Relaxed structures: CdMg3S2Se2

In CdMg3S2Se2, every Cd atom was replaced by Hg or Pb. Each began in the structure of CdMg3S2Se2, and the atoms and the lattice relaxed within its symmetry.

PbMg3S2Se2 (Cmm2), held on the lattice of CdMg3S2Se2, relaxed in PBEsol (VASP):
{"group": "Cmm2", "cell": {"a": 8.244, "b": 8.255, "c": 5.826}, "sites": [["Mg", "2b", 0, 0.5, 0.0046], ["Mg", "4c", 0.25, 0.25, 0.5182], ["Pb", "2a", 0, 0, 0.9638], ["S", "4e", 0, 0.2875, 0.7251], ["Se", "4d", 0.2405, 0.5, 0.2726]]}
